Relaxed structures: Ba2ZnWO6

In Ba2ZnWO6, every W atom was replaced by Mo or Te. Each began in the structure of Ba2ZnWO6, and the atoms and the lattice relaxed within its symmetry.

Ba2ZnTeO6 (Fm-3m), relaxed in PBEsol (VASP):
{"group": "Fm-3m", "cell": {"a": 8.116}, "sites": [["Ba", "8c", 0.25, 0.25, 0.25], ["O", "24e", 0, 0, 0.2401], ["Te", "4a", 0, 0, 0], ["Zn", "4b", 0, 0, 0.5]]}
